Relaxed structures: Fe7Co4Ni3

In Fe7Co4Ni3, every Co atom was replaced by Mn, Rh or Pt. Each began in the structure of Fe7Co4Ni3, and the atoms and the lattice relaxed within its symmetry.

Fe7Rh4Ni3 (Pm), held on the lattice of Fe7Co4Ni3, spin-polarized, relaxed in PBEsol:
{"group": "Pm", "cell": {"a": 5.597, "b": 3.444, "c": 7.927, "beta": 98.12}, "sites": [["Fe", "1a", 0.0001, 0, 0.991], ["Fe", "1a", 0.1388, 0, 0.7169], ["Fe", "1a", 0.279, 0, 0.4318], ["Fe", "1a", 0.4246, 0, 0.1362], ["Fe", "1a", 0.5699, 0, 0.8563], ["Fe", "1a", 0.726, 0, 0.5767], ["Fe", "1a", 0.8609, 0, 0.2913], ["Ni", "1b", 0.0023, 0.5, 0.5058], ["Ni", "1b", 0.2758, 0.5, 0.9269], ["Ni", "1b", 0.8645, 0.5, 0.7821], ["Rh", "1b", 0.1413, 0.5, 0.2147], ["Rh", "1b", 0.4295, 0.5, 0.6485], ["Rh", "1b", 0.5788, 0.5, 0.3595], ["Rh", "1b", 0.7084, 0.5, 0.0624]]}
